Computed properties of TiTa2AlCo8 (P3m1)

TiTa2AlCo8 was derived from TiTa2NbCo8 (P3m1; itself made from NbCo2 by substitution) by replacing Nb by Al.

The geometry is from PBEsol (VASP, 450 eV cutoff) under symmetry constraints. Values from the machine-learned potential PET-OMat-S follow a separate relaxation.

Computing times, on virtual CPUs of a shared server
Method | k-points | One run
PBEsol (VASP) | 8×8×4 | 2.9 min on 16 CPUs
PET-OMat-S | n/a | under 1 s on 1 CPU
One run is the wall time to compute the 12-atom cell from scratch, at fixed geometry with those k-points, plus any analysis of its bands, orbitals and charges, which differs between methods.

The density of states is a broadened average over interpolated bands, and can be 20% or more from the value at the Fermi level itself. The spins were started parallel, and another order may lie lower.

Property | PBEsol | PET-OMat-S
Formation energy (eV/atom) | −0.304 | −0.272
Spin moment per atom (μB) | 0.25 | n/a
Volume per atom (Å³) | 11.86 | 12.31
Bulk modulus (GPa) | n/a | 197
Density of states within 0.4 eV of E_F (states/eV per atom) | 1.24 | n/a

It has no band gap in PBEsol, and the states at the Fermi level are mainly Co d.

At 0 K, PET-OMat-S finds no imaginary vibration in a supercell of 48 atoms.

data_TiTa2AlCo8
_symmetry_space_group_name_H-M 'P3m1'
_symmetry_Int_Tables_number 156
_cell_length_a 4.656
_cell_length_b 4.656
_cell_length_c 7.58
_cell_angle_alpha 90
_cell_angle_beta 90
_cell_angle_gamma 120
loop_
_atom_site_label
_atom_site_fract_x
_atom_site_fract_y
_atom_site_fract_z
Ti1 0.3333 0.6667 0.4187
Co1 0 0 0.5041
Co2 0 0 0.0022
Co3 0.3373 0.1687 0.2514
Co4 0.1699 0.3399 0.751
Al1 0.3333 0.6667 0.0596
Ta1 0.6667 0.3333 0.5673
Ta2 0.6667 0.3333 0.941